Relaxed structures: BaScP2O8

In BaScP2O8, every Sc atom was replaced by La, Er or Lu. Each began in the structure of BaScP2O8, and the atoms and the lattice relaxed within its symmetry.

BaScP2O8 (P-3m1), relaxed in GAM (VASP):
{"group": "P-3m1", "cell": {"a": 5.315, "c": 7.576}, "sites": [["Ba", "1a", 0, 0, 0], ["O", "2d", "1/3", "2/3", 0.0565], ["O", "6i", 0.1757, 0.3513, 0.3259], ["P", "2d", "1/3", "2/3", 0.259], ["Sc", "1b", 0, 0, 0.5]]}

BaScP2O8 (P-3m1), relaxed in vdW-DF-cx (SIESTA):
{"group": "P-3m1", "cell": {"a": 5.268, "c": 7.386}, "sites": [["Ba", "1a", 0, 0, 0], ["O", "2d", "1/3", "2/3", 0.0385], ["O", "6i", 0.1728, 0.3455, 0.321], ["P", "2d", "1/3", "2/3", 0.2497], ["Sc", "1b", 0, 0, 0.5]]}

BaLaP2O8 (P-3m1), unstable to distortion according to a learned potential, relaxed in GAM (VASP):
{"group": "P-3m1", "cell": {"a": 5.522, "c": 8.022}, "sites": [["Ba", "1a", 0, 0, 0], ["La", "1b", 0, 0, 0.5], ["O", "2d", "1/3", "2/3", 0.0373], ["O", "6i", 0.1815, 0.3629, 0.2936], ["P", "2d", "1/3", "2/3", 0.2287]]}

BaLaP2O8 (P-3m1), unstable to distortion according to a learned potential, relaxed in r2SCAN (VASP):
{"group": "P-3m1", "cell": {"a": 5.466, "c": 7.91}, "sites": [["Ba", "1a", 0, 0, 0], ["La", "1b", 0, 0, 0.5], ["O", "2d", "1/3", "2/3", 0.031], ["O", "6i", 0.1808, 0.3617, 0.2903], ["P", "2d", "1/3", "2/3", 0.2242]]}

BaErP2O8 (P-3m1), spin-polarized, relaxed in r2SCAN (VASP):
{"group": "P-3m1", "cell": {"a": 5.371, "c": 7.593}, "sites": [["Ba", "1a", 0, 0, 0], ["Er", "1b", 0, 0, 0.5], ["O", "2d", "1/3", "2/3", 0.0405], ["O", "6i", 0.178, 0.356, 0.3085], ["P", "2d", "1/3", "2/3", 0.2424]]}

BaLuP2O8 (P-3m1), relaxed in GAM (VASP):
{"group": "P-3m1", "cell": {"a": 5.406, "c": 7.744}, "sites": [["Ba", "1a", 0, 0, 0], ["Lu", "1b", 0, 0, 0.5], ["O", "2d", "1/3", "2/3", 0.0488], ["O", "6i", 0.1783, 0.3567, 0.3131], ["P", "2d", "1/3", "2/3", 0.2472]]}

BaLuP2O8 (P-3m1), relaxed in vdW-DF-cx (SIESTA):
{"group": "P-3m1", "cell": {"a": 5.341, "c": 7.56}, "sites": [["Ba", "1a", 0, 0, 0], ["Lu", "1b", 0, 0, 0.5], ["O", "2d", "1/3", "2/3", 0.0325], ["O", "6i", 0.175, 0.3499, 0.3091], ["P", "2d", "1/3", "2/3", 0.2388]]}

BaLaP2O8 (P-3m1), held on the lattice of BaScP2O8, relaxed in PBEsol (our DFT code):
{"group": "P-3m1", "cell": {"a": 5.267, "c": 7.375}, "sites": [["Ba", "1a", 0, 0, 0], ["La", "1b", 0, 0, 0.5], ["O", "2d", "1/3", "2/3", 0.9969], ["O", "6i", 0.1774, 0.3548, 0.2797], ["P", "2d", "1/3", "2/3", 0.204]]}

BaLaP2O8 (P-3m1), held on the lattice of BaScP2O8, relaxed in GAM (VASP):
{"group": "P-3m1", "cell": {"a": 5.315, "c": 7.576}, "sites": [["Ba", "1a", 0, 0, 0], ["La", "1b", 0, 0, 0.5], ["O", "2d", "1/3", "2/3", 0.0099], ["O", "6i", 0.1786, 0.3571, 0.2833], ["P", "2d", "1/3", "2/3", 0.2115]]}

BaLaP2O8 (P-3m1), held on the lattice of BaScP2O8, relaxed in r2SCAN (VASP):
{"group": "P-3m1", "cell": {"a": 5.277, "c": 7.418}, "sites": [["Ba", "1a", 0, 0, 0], ["La", "1b", 0, 0, 0.5], ["O", "2d", "1/3", "2/3", 0.0013], ["O", "6i", 0.1786, 0.3573, 0.2803], ["P", "2d", "1/3", "2/3", 0.2062]]}
